Relaxed structures: Co2PtNi3

Films of Co2PtNi3 with (010) faces were cut to different thicknesses. Each has the bulk's composition, and bare surfaces. Indices refer to the conventional cell of the ordered crystal (Amm2). The in-plane lattice was held at the bulk's, and all atoms relaxed.

The (010) surface of Co2PtNi3 (Amm2), 3.9 Å film, spin-polarized, relaxed in PBEsol:
18
Lattice="13.0216 0 0 0 4.0712 0 0 0 15.5695" pbc="T T F"
Pt 3.617 2.036 6.383
Ni 5.057 0 6.616
Ni 7.87 2.036 6.643
Co 0.773 0 6.677
Co 9.209 0 6.67
Ni 12.491 2.036 6.657
Co 2.888 0 7.785
Co 7.133 0 7.785
Ni 11.595 0 7.785
Ni 1.569 2.036 7.785
Ni 5.765 2.036 7.785
Pt 10.211 2.036 7.785
Co 0.773 0 8.893
Co 9.209 0 8.9
Ni 7.87 2.036 8.926
Ni 12.491 2.036 8.913
Ni 5.057 0 8.954
Pt 3.617 2.036 9.186

The (010) surface of Co2PtNi3 (Amm2), 3.9 Å film, spin-polarized, relaxed in r2SCAN:
18
Lattice="13.0699 0 0 0 4.0964 0 0 0 15.5695" pbc="T T F"
Pt 3.626 2.048 6.329
Ni 5.06 0 6.601
Co 9.254 0 6.648
Ni 7.852 2.048 6.644
Co 0.797 0 6.653
Ni 12.549 2.048 6.664
Co 2.924 0 7.785
Co 7.135 0 7.785
Ni 11.694 0 7.785
Ni 1.611 2.048 7.785
Ni 5.749 2.048 7.785
Pt 10.243 2.048 7.785
Co 0.797 0 8.917
Co 9.254 0 8.921
Ni 7.852 2.048 8.926
Ni 12.549 2.048 8.905
Ni 5.06 0 8.968
Pt 3.626 2.048 9.24

The (010) surface of Co2PtNi3 (Amm2), 5.1 Å film, spin-polarized, relaxed in PBEsol:
24
Lattice="13.0216 0 0 0 4.0712 0 0 0 16.8543" pbc="T T F"
Ni 7.736 2.036 6.421
Co 9.054 0 6.474
Pt 3.39 2.036 6.638
Ni 12.726 2.036 6.667
Co 1.073 0 6.838
Ni 4.894 0 6.775
Pt 10.269 2.036 7.241
Ni 11.744 0 7.565
Co 7.074 0 7.667
Ni 5.7 2.036 7.821
Co 2.974 0 8.133
Ni 1.496 2.036 8.155
Co 9.484 0 8.721
Ni 8.006 2.036 8.7
Ni 12.211 2.036 9.033
Co 0.564 0 9.187
Ni 5.233 0 9.289
Pt 3.759 2.036 9.614
Co 7.584 0 10.016
Ni 11.405 0 10.079
Ni 6.215 2.036 10.188
Pt 9.9 2.036 10.216
Co 2.543 0 10.381
Ni 1.226 2.036 10.433

The (010) surface of Co2PtNi3 (Amm2), 5.1 Å film, spin-polarized, relaxed in r2SCAN:
24
Lattice="13.0699 0 0 0 4.0964 0 0 0 16.8543" pbc="T T F"
Co 9.112 0 6.393
Ni 7.722 2.048 6.481
Pt 3.464 2.048 6.612
Ni 12.707 2.048 6.624
Co 1.055 0 6.772
Ni 4.958 0 6.777
Pt 10.271 2.048 7.245
Ni 11.777 0 7.536
Co 7.133 0 7.703
Ni 5.739 2.048 7.862
Co 2.99 0 8.109
Ni 1.492 2.048 8.058
Co 9.525 0 8.745
Ni 8.027 2.048 8.796
Ni 12.274 2.048 8.992
Co 0.598 0 9.151
Ni 5.242 0 9.318
Pt 3.736 2.048 9.609
Co 7.59 0 10.082
Ni 11.493 0 10.077
Ni 6.172 2.048 10.23
Pt 9.999 2.048 10.242
Ni 1.187 2.048 10.373
Co 2.577 0 10.461

The (010) surface of Co2PtNi3 (Amm2), 6.4 Å film, spin-polarized, relaxed in PBEsol:
30
Lattice="13.0216 0 0 0 4.0712 0 0 0 18.139" pbc="T T F"
Pt 3.618 2.036 6.462
Co 0.731 0 6.706
Ni 5.075 0 6.692
Co 9.208 0 6.685
Ni 7.879 2.036 6.665
Ni 12.448 2.036 6.672
Pt 10.175 2.036 7.649
Co 2.813 0 7.78
Co 7.202 0 7.83
Ni 11.613 0 7.78
Ni 1.454 2.036 7.797
Ni 5.849 2.036 7.802
Co 0.732 0 9.07
Ni 5.13 0 9.07
Co 9.404 0 9.07
Pt 3.638 2.036 9.07
Ni 7.939 2.036 9.07
Ni 12.352 2.036 9.07
Co 7.202 0 10.309
Ni 1.454 2.036 10.342
Ni 5.849 2.036 10.337
Co 2.813 0 10.359
Ni 11.613 0 10.359
Pt 10.175 2.036 10.49
Co 0.731 0 11.433
Ni 5.075 0 11.447
Co 9.208 0 11.454
Ni 7.879 2.036 11.474
Ni 12.448 2.036 11.467
Pt 3.618 2.036 11.677

The (010) surface of Co2PtNi3 (Amm2), 6.4 Å film, spin-polarized, relaxed in r2SCAN:
30
Lattice="13.0699 0 0 0 4.0964 0 0 0 18.139" pbc="T T F"
Pt 3.652 2.048 6.429
Co 9.244 0 6.63
Co 0.715 0 6.683
Ni 5.125 0 6.676
Ni 7.879 2.048 6.657
Ni 12.475 2.048 6.675
Pt 10.198 2.048 7.644
Co 2.844 0 7.757
Co 7.229 0 7.828
Ni 11.678 0 7.791
Ni 1.464 2.048 7.771
Ni 5.86 2.048 7.8
Co 0.761 0 9.07
Ni 5.146 0 9.07
Co 9.432 0 9.07
Pt 3.628 2.048 9.07
Ni 7.95 2.048 9.07
Ni 12.406 2.048 9.07
Co 7.229 0 10.311
Ni 11.678 0 10.348
Ni 5.86 2.048 10.339
Co 2.844 0 10.382
Ni 1.464 2.048 10.368
Pt 10.198 2.048 10.495
Co 0.715 0 11.456
Ni 5.125 0 11.463
Co 9.244 0 11.509
Ni 7.879 2.048 11.482
Ni 12.475 2.048 11.464
Pt 3.652 2.048 11.71

The (010) surface of Co2PtNi3 (Amm2), 7.7 Å film, spin-polarized, relaxed in PBEsol:
36
Lattice="13.0216 0 0 0 4.0712 0 0 0 19.4238" pbc="T T F"
Pt 3.574 2.036 6.501
Co 9.17 0 6.635
Ni 7.852 2.036 6.649
Ni 12.505 2.036 6.658
Co 0.797 0 6.755
Ni 5.018 0 6.756
Pt 10.191 2.036 7.567
Co 7.166 0 7.797
Ni 11.634 0 7.754
Ni 5.813 2.036 7.844
Co 2.84 0 7.872
Ni 1.474 2.036 7.881
Co 9.33 0 8.979
Ni 7.904 2.036 9.033
Ni 12.382 2.036 9.031
Co 0.753 0 9.117
Ni 5.142 0 9.158
Pt 3.648 2.036 9.165
Co 7.264 0 10.307
Ni 11.653 0 10.266
Pt 10.159 2.036 10.259
Co 2.82 0 10.445
Ni 1.393 2.036 10.39
Ni 5.871 2.036 10.393
Ni 7.985 2.036 11.543
Co 0.655 0 11.626
Co 9.351 0 11.552
Ni 12.324 2.036 11.58
Ni 5.123 0 11.67
Pt 3.681 2.036 11.857
Co 7.308 0 12.668
Ni 11.529 0 12.668
Co 2.659 0 12.789
Ni 1.341 2.036 12.775
Ni 5.994 2.036 12.766
Pt 10.084 2.036 12.923

The (010) surface of Co2PtNi3 (Amm2), 7.7 Å film, spin-polarized, relaxed in r2SCAN:
36
Lattice="13.0699 0 0 0 4.0964 0 0 0 19.4238" pbc="T T F"
Co 9.22 0 6.518
Pt 3.602 2.048 6.455
Ni 7.846 2.048 6.635
Ni 12.52 2.048 6.636
Co 0.8 0 6.731
Ni 5.067 0 6.745
Pt 10.214 2.048 7.524
Ni 11.692 0 7.738
Co 7.205 0 7.793
Ni 1.483 2.048 7.842
Ni 5.822 2.048 7.842
Co 2.869 0 7.869
Co 9.367 0 8.935
Ni 7.919 2.048 9.026
Ni 12.427 2.048 9.004
Co 0.777 0 9.141
Ni 5.158 0 9.159
Pt 3.642 2.048 9.173
Co 7.312 0 10.283
Ni 11.693 0 10.265
Pt 10.177 2.048 10.251
Ni 1.384 2.048 10.397
Ni 5.892 2.048 10.419
Co 2.832 0 10.488
Co 0.67 0 11.631
Co 9.404 0 11.555
Ni 8.018 2.048 11.581
Ni 12.357 2.048 11.581
Ni 5.157 0 11.686
Pt 3.679 2.048 11.9
Co 7.335 0 12.692
Ni 11.602 0 12.679
Ni 1.311 2.048 12.789
Ni 5.985 2.048 12.788
Co 2.685 0 12.905
Pt 10.137 2.048 12.969
